Relaxed structures: Li3Pb

One point defect at a time was put into Li3Pb: Li vacancy (next to 8 Li); Li vacancy (next to 4 Li and 4 Pb); Pb vacancy. The perfect cell has 32 atoms. Its lattice was held, and the atoms relaxed.

Li3Pb (Fm-3m), relaxed in r2SCAN (VASP):
{"group": "Fm-3m", "cell": {"a": 6.645}, "sites": [["Li", "4b", 0, 0, 0.5], ["Li", "8c", 0.25, 0.25, 0.25], ["Pb", "4a", 0, 0, 0]]}

A neutral Li vacancy (next to 8 Li) in Li3Pb (Fm-3m), 32-atom cell, relaxed in r2SCAN (VASP):
{"group": "Fm-3m", "cell": {"a": 13.289}, "sites": [["Li", "4a", 0, 0, 0], ["Li", "24d", 0, 0.25, 0.25], ["Li", "32f", 0.119, 0.119, 0.381], ["Li", "32f", 0.1248, 0.1248, 0.1248], ["Pb", "8c", 0.25, 0.25, 0.25], ["Pb", "24e", 0, 0, 0.2444]]}

A neutral Li vacancy (next to 8 Li) in Li3Pb (Fm-3m), 32-atom cell, relaxed in PBEsol (GPAW):
{"group": "Fm-3m", "cell": {"a": 13.266}, "sites": [["Li", "4a", 0, 0, 0], ["Li", "24d", 0, 0.25, 0.25], ["Li", "32f", 0.1194, 0.1194, 0.3806], ["Li", "32f", 0.1253, 0.1253, 0.1253], ["Pb", "8c", 0.25, 0.25, 0.25], ["Pb", "24e", 0, 0, 0.2443]]}

A neutral Li vacancy (next to 4 Li and 4 Pb) in Li3Pb (Fm-3m), 32-atom cell, relaxed in r2SCAN (VASP):
{"group": "F-43m", "cell": {"a": 13.289}, "sites": [["Li", "4b", 0, 0, 0.5], ["Li", "4c", 0.25, 0.25, 0.25], ["Li", "4d", 0.25, 0.25, 0.75], ["Li", "16e", 0.1157, 0.1157, 0.8843], ["Li", "16e", 0.1258, 0.1258, 0.3742], ["Li", "24f", 0, 0, 0.2542], ["Li", "24g", 0.0022, 0.25, 0.75], ["Pb", "16e", 0.1233, 0.1233, 0.1233], ["Pb", "16e", 0.1246, 0.1246, 0.6246]]}

A neutral Li vacancy (next to 4 Li and 4 Pb) in Li3Pb (Fm-3m), 32-atom cell, relaxed in PBEsol (GPAW):
{"group": "F-43m", "cell": {"a": 13.266}, "sites": [["Li", "4b", 0, 0, 0.5], ["Li", "4c", 0.25, 0.25, 0.25], ["Li", "4d", 0.25, 0.25, 0.75], ["Li", "16e", 0.1162, 0.1162, 0.8838], ["Li", "16e", 0.1251, 0.1251, 0.3749], ["Li", "24f", 0, 0, 0.2538], ["Li", "24g", 0.0016, 0.25, 0.75], ["Pb", "16e", 0.1224, 0.1224, 0.1224], ["Pb", "16e", 0.1247, 0.1247, 0.6247]]}

A neutral Pb vacancy in Li3Pb (Fm-3m), 32-atom cell, relaxed in r2SCAN (VASP):
{"group": "Fm-3m", "cell": {"a": 13.289}, "sites": [["Li", "8c", 0.25, 0.25, 0.25], ["Li", "24e", 0, 0, 0.266], ["Li", "32f", 0.1272, 0.1272, 0.3728], ["Li", "32f", 0.1278, 0.1278, 0.1278], ["Pb", "4b", 0, 0, 0.5], ["Pb", "24d", 0, 0.25, 0.25]]}

A neutral Pb vacancy in Li3Pb (Fm-3m), 32-atom cell, relaxed in PBEsol (GPAW):
{"group": "Fm-3m", "cell": {"a": 13.266}, "sites": [["Li", "8c", 0.25, 0.25, 0.25], ["Li", "24e", 0, 0, 0.2651], ["Li", "32f", 0.1263, 0.1263, 0.1263], ["Li", "32f", 0.1275, 0.1275, 0.3725], ["Pb", "4b", 0, 0, 0.5], ["Pb", "24d", 0, 0.25, 0.25]]}
